Relaxed structures: TaWS2Se2

One point defect at a time was put into TaWS2Se2: Ta vacancy; W-on-Ta antisite; W vacancy. The perfect cell has 24 atoms. Its lattice was held, and the atoms relaxed.

A neutral Ta vacancy in TaWS2Se2 (P3m1), 24-atom cell, relaxed in rev-vdW-DF2 (VASP):
23
Lattice="3.3098 -5.7328 0 -6.6196 0 0 0 0 -12.6105" pbc="T T T"
Se -1.65 -4.778 -11.129
Se 1.654 -4.78 -11.132
Se -3.307 -1.909 -11.129
Se -0.003 -1.914 -11.126
W -3.305 -3.821 -9.439
W -0.002 -3.824 -9.428
W -4.967 -0.958 -9.433
W -1.656 -0.959 -9.428
S -1.662 -4.784 -7.921
S 1.668 -4.771 -7.935
S -3.318 -1.916 -7.921
S -0.002 -1.914 -7.915
Se 0.068 -4.277 -5.007
Se -2.013 -0.672 -5.007
Se -3.207 -3.764 -4.685
Se -5.27 -1.133 -4.583
Ta -1.565 -4.877 -2.959
Ta 1.641 -4.787 -2.992
Ta -3.35 -1.786 -2.959
S 0.055 -3.668 -1.68
S -1.493 -0.987 -1.68
S -3.264 -3.797 -1.494
S -4.848 -0.89 -1.334

A neutral W-on-Ta antisite in TaWS2Se2 (P3m1), 24-atom cell, relaxed in rev-vdW-DF2 (VASP):
{"group": "P3m1", "cell": {"a": 6.62, "c": 12.61}, "sites": [["S", "1b", "1/3", "2/3", 0.6263], ["S", "1c", "2/3", "1/3", 0.1174], ["S", "3d", 0.1679, 0.3357, 0.1233], ["S", "3d", 0.3332, 0.1666, 0.6263], ["Se", "1b", "1/3", "2/3", 0.8809], ["Se", "1c", "2/3", "1/3", 0.3854], ["Se", "3d", 0.1676, 0.3353, 0.3799], ["Se", "3d", 0.3333, 0.1666, 0.8807], ["Ta", "3d", 0.342, 0.171, 0.2434], ["W", "1b", "1/3", "2/3", 0.2444], ["W", "1c", "2/3", "1/3", 0.7462], ["W", "3d", 0.1667, 0.3334, 0.7462]]}

A neutral W vacancy in TaWS2Se2 (P3m1), 24-atom cell, relaxed in rev-vdW-DF2 (VASP):
{"group": "P3m1", "cell": {"a": 6.62, "c": 12.61}, "sites": [["S", "1a", 0, 0, 0.1215], ["S", "1c", "2/3", "1/3", 0.6259], ["S", "3d", 0.1651, 0.3302, 0.629], ["S", "3d", 0.5007, 0.0014, 0.1218], ["Se", "1a", 0, 0, 0.3822], ["Se", "1c", "2/3", "1/3", 0.8714], ["Se", "3d", 0.0005, 0.5003, 0.3838], ["Se", "3d", 0.1731, 0.3461, 0.8834], ["Ta", "1c", "2/3", "1/3", 0.2454], ["Ta", "3d", 0.1673, 0.3347, 0.2441], ["W", "3d", 0.0157, 0.5078, 0.7404]]}
